Relaxed structures: Ta3C2Si

Biaxial strain was applied to Ta3C2Si in the (0001) plane. Positive strain is tensile. The atoms and the rest of the lattice relaxed, so that the only stress is the imposed one.

Ta3C2Si (P63/mmc), -0.5% biaxial strain in the (0001) plane, relaxed in r2SCAN (doubtful):
{"group": "P6_3/mmc", "cell": {"a": 3.144, "c": 17.866}, "sites": [["C", "4f", "1/3", "2/3", 0.0726], ["Si", "2b", 0, 0, 0.25], ["Ta", "2a", 0, 0, 0], ["Ta", "4f", "1/3", "2/3", 0.6416]]}

Ta3C2Si (P63/mmc), -0.5% biaxial strain in the (0001) plane, relaxed in PBEsol:
{"group": "P6_3/mmc", "cell": {"a": 3.112, "c": 18.019}, "sites": [["C", "4f", "1/3", "2/3", 0.0721], ["Si", "2b", 0, 0, 0.25], ["Ta", "2a", 0, 0, 0], ["Ta", "4f", "1/3", "2/3", 0.6401]]}

Ta3C2Si (P63/mmc), -1% biaxial strain in the (0001) plane, relaxed in r2SCAN (doubtful):
{"group": "P6_3/mmc", "cell": {"a": 3.128, "c": 17.966}, "sites": [["C", "4f", "1/3", "2/3", 0.0724], ["Si", "2b", 0, 0, 0.25], ["Ta", "2a", 0, 0, 0], ["Ta", "4f", "1/3", "2/3", 0.6413]]}

Ta3C2Si (P63/mmc), -1% biaxial strain in the (0001) plane, relaxed in PBEsol:
{"group": "P6_3/mmc", "cell": {"a": 3.096, "c": 18.129}, "sites": [["C", "4f", "1/3", "2/3", 0.0719], ["Si", "2b", 0, 0, 0.25], ["Ta", "2a", 0, 0, 0], ["Ta", "4f", "1/3", "2/3", 0.6398]]}

Ta3C2Si (P63/mmc), -1.5% biaxial strain in the (0001) plane, relaxed in r2SCAN:
{"group": "P6_3/mmc", "cell": {"a": 3.112, "c": 18.11}, "sites": [["C", "4f", "1/3", "2/3", 0.0722], ["Si", "2b", 0, 0, 0.25], ["Ta", "2a", 0, 0, 0], ["Ta", "4f", "1/3", "2/3", 0.6408]]}

Ta3C2Si (P63/mmc), -1.5% biaxial strain in the (0001) plane, relaxed in PBEsol:
{"group": "P6_3/mmc", "cell": {"a": 3.08, "c": 18.223}, "sites": [["C", "4f", "1/3", "2/3", 0.0718], ["Si", "2b", 0, 0, 0.25], ["Ta", "2a", 0, 0, 0], ["Ta", "4f", "1/3", "2/3", 0.6397]]}

Ta3C2Si (P63/mmc), -1.5% biaxial strain in the (0001) plane, other dimensions held, relaxed in r2SCAN (doubtful):
{"group": "P6_3/mmc", "cell": {"a": 3.112, "c": 17.753}, "sites": [["C", "4f", "1/3", "2/3", 0.0727], ["Si", "2b", 0, 0, 0.25], ["Ta", "2a", 0, 0, 0], ["Ta", "4f", "1/3", "2/3", 0.6421]]}

Ta3C2Si (P63/mmc), -1.5% biaxial strain in the (0001) plane, other dimensions held, relaxed in PBEsol:
{"group": "P6_3/mmc", "cell": {"a": 3.08, "c": 17.888}, "sites": [["C", "4f", "1/3", "2/3", 0.0723], ["Si", "2b", 0, 0, 0.25], ["Ta", "2a", 0, 0, 0], ["Ta", "4f", "1/3", "2/3", 0.6407]]}
